Relaxed structures: CsLuTi2O6

In CsLuTi2O6 at 1.5 GPa, every Ti atom was replaced by Zr, Sn or Hf. Each began in the structure of CsLuTi2O6, and the atoms and the lattice relaxed at 1.5 GPa within its symmetry.

CsLuTi2O6 (Amm2), at 1.5 GPa, relaxed in revTPSS (VASP):
{"group": "Amm2", "cell": {"a": 7.712, "b": 5.574, "c": 5.646}, "sites": [["Cs", "2a", 0, 0, 0.9953], ["Lu", "2b", 0.5, 0, 0.0617], ["O", "2a", 0, 0, 0.492], ["O", "2b", 0.5, 0, 0.4618], ["O", "8f", 0.2891, 0.2466, 0.2319], ["Ti", "4c", 0.2538, 0, 0.5106]]}

CsLuZr2O6 (Amm2), at 1.5 GPa, relaxed in r2SCAN (VASP):
{"group": "Amm2", "cell": {"a": 8.264, "b": 5.829, "c": 6.013}, "sites": [["Cs", "2a", 0, 0, 0.9949], ["Lu", "2b", 0.5, 0, 0.1041], ["O", "2a", 0, 0, 0.4926], ["O", "2b", 0.5, 0, 0.4626], ["O", "8f", 0.2906, 0.2345, 0.2226], ["Zr", "4c", 0.2522, 0, 0.5076]]}

CsLuZr2O6 (Amm2), at 1.5 GPa, relaxed in PBEsol (VASP):
{"group": "Amm2", "cell": {"a": 8.235, "b": 5.794, "c": 5.976}, "sites": [["Cs", "2a", 0, 0, 0.9954], ["Lu", "2b", 0.5, 0, 0.1047], ["O", "2a", 0, 0, 0.492], ["O", "2b", 0.5, 0, 0.4636], ["O", "8f", 0.2903, 0.2334, 0.2225], ["Zr", "4c", 0.2518, 0, 0.5072]]}

CsLuZr2O6 (Amm2), at 1.5 GPa, relaxed in revTPSS (VASP):
{"group": "Amm2", "cell": {"a": 8.24, "b": 5.795, "c": 5.955}, "sites": [["Cs", "2a", 0, 0, 0.9939], ["Lu", "2b", 0.5, 0, 0.1016], ["O", "2a", 0, 0, 0.4899], ["O", "2b", 0.5, 0, 0.4638], ["O", "8f", 0.2909, 0.2337, 0.224], ["Zr", "4c", 0.2517, 0, 0.5073]]}

CsLuSn2O6 (Amm2), at 1.5 GPa, relaxed in r2SCAN (VASP):
{"group": "Amm2", "cell": {"a": 8.107, "b": 5.752, "c": 5.868}, "sites": [["Cs", "2a", 0, 0, 0.9928], ["Lu", "2b", 0.5, 0, 0.0814], ["O", "2a", 0, 0, 0.4938], ["O", "2b", 0.5, 0, 0.4615], ["O", "8f", 0.2927, 0.2402, 0.2324], ["Sn", "4c", 0.2513, 0, 0.5004]]}

CsLuSn2O6 (Amm2), at 1.5 GPa, relaxed in PBEsol (VASP):
{"group": "Amm2", "cell": {"a": 8.106, "b": 5.738, "c": 5.86}, "sites": [["Cs", "2a", 0, 0, 0.9938], ["Lu", "2b", 0.5, 0, 0.0814], ["O", "2a", 0, 0, 0.4944], ["O", "2b", 0.5, 0, 0.4601], ["O", "8f", 0.2941, 0.2393, 0.2321], ["Sn", "4c", 0.251, 0, 0.501]]}

CsLuSn2O6 (Amm2), at 1.5 GPa, relaxed in revTPSS (VASP):
{"group": "Amm2", "cell": {"a": 8.084, "b": 5.721, "c": 5.816}, "sites": [["Cs", "2a", 0, 0, 0.9934], ["Lu", "2b", 0.5, 0, 0.0731], ["O", "2a", 0, 0, 0.4937], ["O", "2b", 0.5, 0, 0.4609], ["O", "8f", 0.2947, 0.2414, 0.2347], ["Sn", "4c", 0.2513, 0, 0.5]]}

CsLuHf2O6 (Amm2), at 1.5 GPa, relaxed in r2SCAN (VASP):
{"group": "Amm2", "cell": {"a": 8.18, "b": 5.772, "c": 5.934}, "sites": [["Cs", "2a", 0, 0, 0.9931], ["Hf", "4c", 0.2521, 0, 0.5045], ["Lu", "2b", 0.5, 0, 0.0974], ["O", "2a", 0, 0, 0.4927], ["O", "2b", 0.5, 0, 0.464], ["O", "8f", 0.2892, 0.2369, 0.2259]]}

CsLuHf2O6 (Amm2), at 1.5 GPa, relaxed in PBEsol (VASP):
{"group": "Amm2", "cell": {"a": 8.166, "b": 5.746, "c": 5.908}, "sites": [["Cs", "2a", 0, 0, 0.9937], ["Hf", "4c", 0.2517, 0, 0.5042], ["Lu", "2b", 0.5, 0, 0.0982], ["O", "2a", 0, 0, 0.4926], ["O", "2b", 0.5, 0, 0.4647], ["O", "8f", 0.2891, 0.2356, 0.2255]]}

CsLuHf2O6 (Amm2), at 1.5 GPa, relaxed in revTPSS (VASP):
{"group": "Amm2", "cell": {"a": 8.163, "b": 5.746, "c": 5.891}, "sites": [["Cs", "2a", 0, 0, 0.9924], ["Hf", "4c", 0.2517, 0, 0.5042], ["Lu", "2b", 0.5, 0, 0.0955], ["O", "2a", 0, 0, 0.4906], ["O", "2b", 0.5, 0, 0.4651], ["O", "8f", 0.2897, 0.2361, 0.227]]}
